Relaxed structures: Ba2ZrO4

In Ba2ZrO4, one Ba atom in 10 was replaced by Na, Gd or Bi. All runs used one cell of 35 atoms, in which the atoms and the lattice relaxed.

Ba2ZrO4 (I4/mmm), relaxed in PBEsol:
{"group": "I4/mmm", "cell": {"a": 4.172, "c": 13.324}, "sites": [["Ba", "4e", 0, 0, 0.3529], ["O", "4c", 0, 0.5, 0], ["O", "4e", 0, 0, 0.1583], ["Zr", "2a", 0, 0, 0]]}

Ba2ZrO4 (I4/mmm), relaxed in r2SCANh:
{"group": "I4/mmm", "cell": {"a": 4.187, "c": 13.452}, "sites": [["Ba", "4e", 0, 0, 0.3525], ["O", "4c", 0, 0.5, 0], ["O", "4e", 0, 0, 0.157], ["Zr", "2a", 0, 0, 0]]}

Na substituting for Ba in Ba2ZrO4 (I4/mmm), 1 in 10, spin-polarized, relaxed in PBEsol:
{"group": "I4", "cell": {"a": 9.337, "c": 13.197}, "sites": [["Ba", "2a", 0, 0, 0.1559], ["Ba", "8c", 0.0984, 0.2985, 0.9471], ["Ba", "8c", 0.0989, 0.2987, 0.652], ["Na", "2a", 0, 0, 0.447], ["O", "2a", 0, 0, 0.6376], ["O", "2a", 0, 0, 0.957], ["O", "4b", 0, 0.5, 0.2935], ["O", "8c", 0.0997, 0.8001, 0.7972], ["O", "8c", 0.1011, 0.2947, 0.1424], ["O", "8c", 0.1012, 0.7981, 0.3043], ["O", "8c", 0.1042, 0.3227, 0.4589], ["Zr", "2a", 0, 0, 0.7962], ["Zr", "8c", 0.0988, 0.2978, 0.3029]]}

Na substituting for Ba in Ba2ZrO4 (I4/mmm), 1 in 10, spin-polarized, relaxed in r2SCAN (doubtful):
{"group": "I4", "cell": {"a": 9.387, "c": 13.352}, "sites": [["Ba", "2a", 0, 0, 0.2447], ["Ba", "8c", 0.0978, 0.7021, 0.7486], ["Ba", "8c", 0.0989, 0.7008, 0.4525], ["Na", "2a", 0, 0, 0.957], ["O", "2a", 0, 0, 0.4435], ["O", "2a", 0, 0, 0.7608], ["O", "4b", 0, 0.5, 0.1049], ["O", "8c", 0.0997, 0.703, 0.2565], ["O", "8c", 0.1002, 0.1998, 0.6022], ["O", "8c", 0.1007, 0.201, 0.0961], ["O", "8c", 0.1027, 0.6791, 0.9422], ["Zr", "2a", 0, 0, 0.6028], ["Zr", "8c", 0.0992, 0.7029, 0.0972]]}

Na substituting for Ba in Ba2ZrO4 (I4/mmm), 1 in 10, spin-polarized, relaxed in r2SCANh (doubtful):
{"group": "I4", "cell": {"a": 9.368, "c": 13.333}, "sites": [["Ba", "2a", 0, 0, 0.0444], ["Ba", "8c", 0.0984, 0.7022, 0.5486], ["Ba", "8c", 0.0995, 0.7009, 0.2523], ["Na", "2a", 0, 0, 0.758], ["O", "2a", 0, 0, 0.2438], ["O", "2a", 0, 0, 0.5603], ["O", "4b", 0, 0.5, 0.4052], ["O", "8c", 0.1, 0.1999, 0.4021], ["O", "8c", 0.1009, 0.2012, 0.8961], ["O", "8c", 0.1011, 0.7043, 0.0564], ["O", "8c", 0.1037, 0.6802, 0.7423], ["Zr", "2a", 0, 0, 0.4028], ["Zr", "8c", 0.0985, 0.7022, 0.8972]]}

Gd substituting for Ba in Ba2ZrO4 (I4/mmm), 1 in 10, spin-polarized, relaxed in PBEsol:
{"group": "I4", "cell": {"a": 9.342, "c": 13.105}, "sites": [["Ba", "2a", 0, 0, 0.4445], ["Ba", "8c", 0.0942, 0.703, 0.9468], ["Ba", "8c", 0.117, 0.6996, 0.6547], ["Gd", "2a", 0, 0, 0.1423], ["O", "2a", 0, 0, 0.6395], ["O", "2a", 0, 0, 0.9678], ["O", "4b", 0, 0.5, 0.2758], ["O", "8c", 0.0865, 0.7546, 0.1418], ["O", "8c", 0.0932, 0.6773, 0.4597], ["O", "8c", 0.0978, 0.2029, 0.7957], ["O", "8c", 0.1027, 0.2006, 0.3147], ["Zr", "2a", 0, 0, 0.7948], ["Zr", "8c", 0.0962, 0.7016, 0.3015]]}

Gd substituting for Ba in Ba2ZrO4 (I4/mmm), 1 in 10, spin-polarized, relaxed in r2SCAN:
{"group": "I4", "cell": {"a": 9.397, "c": 13.252}, "sites": [["Ba", "2a", 0, 0, 0.0452], ["Ba", "8c", 0.0951, 0.7033, 0.5467], ["Ba", "8c", 0.1169, 0.699, 0.2544], ["Gd", "2a", 0, 0, 0.7415], ["O", "2a", 0, 0, 0.2405], ["O", "2a", 0, 0, 0.5696], ["O", "4b", 0, 0.5, 0.377], ["O", "8c", 0.085, 0.7554, 0.7424], ["O", "8c", 0.0941, 0.6792, 0.0588], ["O", "8c", 0.0981, 0.2026, 0.3957], ["O", "8c", 0.1024, 0.2002, 0.9141], ["Zr", "2a", 0, 0, 0.3937], ["Zr", "8c", 0.0963, 0.702, 0.9017]]}

Bi substituting for Ba in Ba2ZrO4 (I4/mmm), 1 in 10, spin-polarized, relaxed in PBEsol (doubtful: the result may have an error that comes from the set-up or the analysis):
35
Lattice="-8.3661 -4.1789 0.086 4.1813 -8.3542 -0.038 2.0246 6.2633 6.6305" pbc="T T T"
O -0.097 -6.265 0.013
O 2.07 -8.42 0.11
Zr -4.193 -8.348 0.097
O -4.152 -6.267 0.062
O -2.111 -4.162 0.079
O 2.079 -4.076 0.058
O -4.192 -2.107 0.125
O -0.006 -2.07 0.059
Zr -0.013 -0.009 0.057
Ba -2.026 -6.283 1.938
Ba 2.057 -6.252 1.899
Ba -2.067 -2.117 1.928
Ba 2.092 -2.075 1.981
O -4.214 -8.437 2.142
O -0.122 -8.316 2.107
O 0.004 -4.201 2.099
Ba -6.24 -2.076 2.059
O 0.032 0.078 2.118
O -4.246 -4.2 2.211
Bi -3.522 -4.187 4.375
O 1.845 -2.269 4.548
O 1.844 2.263 4.548
O -2.374 -6.299 4.578
O -2.396 -2.071 4.552
O -2.176 2.08 4.586
Ba 0.016 -4.178 4.691
Ba 4.135 -4.172 4.664
Ba -4.254 -0.045 4.742
Ba -0.006 0.037 4.704
O -2.188 -4.181 6.563
O -0.108 -2.105 6.621
Zr 2.043 -2.073 6.599
Zr -2.155 2.085 6.64
Zr 2.062 2.068 6.6
O -4.268 2.071 6.663

Bi substituting for Ba in Ba2ZrO4 (I4/mmm), 1 in 10, spin-polarized, relaxed in r2SCAN (doubtful: the result may have an error that comes from the set-up or the analysis):
35
Lattice="-8.4118 -4.2036 0.095 4.2038 -8.403 -0.0451 2.0286 6.3017 6.704" pbc="T T T"
O -0.095 -6.302 0.017
O -0.009 -2.078 0.046
O 2.078 -8.468 0.097
Zr -4.222 -8.399 0.098
O -4.185 -6.303 0.063
O -2.128 -4.19 0.079
O 2.086 -4.107 0.054
O -4.22 -2.123 0.128
Zr -0.017 -0.006 0.057
Ba 2.061 -6.291 1.92
Ba -2.045 -6.327 1.958
Ba -2.079 -2.119 1.956
Ba 2.101 -2.088 2.006
O -0.103 -8.371 2.118
O 0.011 -4.217 2.109
Ba -6.276 -2.091 2.093
O 0.023 0.065 2.126
O -4.226 -8.469 2.154
O -4.255 -4.23 2.241
Bi -3.537 -4.215 4.407
O -2.396 -6.318 4.639
O 1.857 -2.275 4.613
O -2.407 -2.082 4.619
O 1.853 2.267 4.612
Ba 0.008 -4.2 4.739
Ba 4.144 -4.191 4.706
O -2.197 2.097 4.657
Ba -4.288 -0.046 4.798
Ba -0.011 0.033 4.751
O -2.208 -4.204 6.653
O -0.118 -2.112 6.697
Zr 2.045 -2.084 6.67
Zr -2.175 2.097 6.715
Zr 2.063 2.083 6.673
O -4.301 2.087 6.752

Bi substituting for Ba in Ba2ZrO4 (I4/mmm), 1 in 10, spin-polarized, relaxed in r2SCANh (doubtful: the result may have an error that comes from the set-up or the analysis):
35
Lattice="-8.3925 -4.1944 0.0952 4.1942 -8.3847 -0.0438 2.024 6.2871 6.6902" pbc="T T T"
O -0.094 -6.288 0.018
O -0.008 -2.074 0.046
Zr -4.214 -8.382 0.098
O 2.074 -8.448 0.097
O -4.175 -6.29 0.066
O -2.122 -4.181 0.079
O 2.082 -4.1 0.056
O -4.21 -2.119 0.127
Zr -0.018 -0.006 0.056
Ba 2.055 -6.278 1.917
Ba -2.042 -6.315 1.953
Ba -2.074 -2.111 1.952
Ba 2.095 -2.084 2.001
O -4.212 -8.451 2.149
O -0.1 -8.351 2.113
O 0.011 -4.206 2.106
Ba -6.263 -2.085 2.09
O 0.021 0.064 2.12
O -4.239 -4.22 2.237
Bi -3.533 -4.206 4.4
O -2.394 -6.296 4.63
O 1.857 -2.271 4.606
O -2.409 -2.088 4.611
O 1.851 2.26 4.605
Ba 0.008 -4.194 4.732
Ba 4.135 -4.183 4.698
Ba -0.011 0.035 4.742
O -2.19 2.09 4.651
Ba -4.276 -0.047 4.789
O -2.2 -4.195 6.638
O -0.118 -2.108 6.681
Zr 2.039 -2.08 6.657
O -4.291 2.082 6.738
Zr -2.17 2.092 6.705
Zr 2.057 2.079 6.662

Bi substituting for Ba in Ba2ZrO4 (I4/mmm), 1 in 10, spin-polarized, relaxed in HSE06 (doubtful: the result may have an error that comes from the set-up or the analysis):
35
Lattice="-8.3967 -4.1946 0.0937 4.1964 -8.3853 -0.0438 2.0258 6.288 6.6775" pbc="T T T"
O -0.095 -6.288 0.014
O -0.011 -2.072 0.05
O 2.072 -8.45 0.107
Zr -4.215 -8.381 0.095
O -4.178 -6.291 0.063
O -2.125 -4.181 0.08
O 2.081 -4.095 0.056
O -4.213 -2.119 0.13
Zr -0.018 -0.006 0.057
Ba -2.037 -6.314 1.946
Ba 2.058 -6.275 1.911
Ba -2.076 -2.118 1.943
Ba 2.098 -2.082 1.997
O -4.22 -8.461 2.139
O -0.115 -8.348 2.108
O 0.011 -4.212 2.1
Ba -6.263 -2.084 2.085
O 0.028 0.071 2.114
O -4.246 -4.222 2.229
Bi -3.519 -4.208 4.394
O -2.405 -6.296 4.622
O 1.858 -2.273 4.599
O -2.418 -2.089 4.599
O -2.19 2.092 4.643
O 1.851 2.262 4.6
Ba 0.022 -4.19 4.722
Ba 4.144 -4.186 4.688
Ba -0.002 0.042 4.734
Ba -4.271 -0.052 4.78
O -2.207 -4.195 6.614
Zr 2.041 -2.081 6.647
O -0.12 -2.108 6.665
O -4.294 2.082 6.719
Zr -2.171 2.091 6.694
Zr 2.06 2.081 6.652
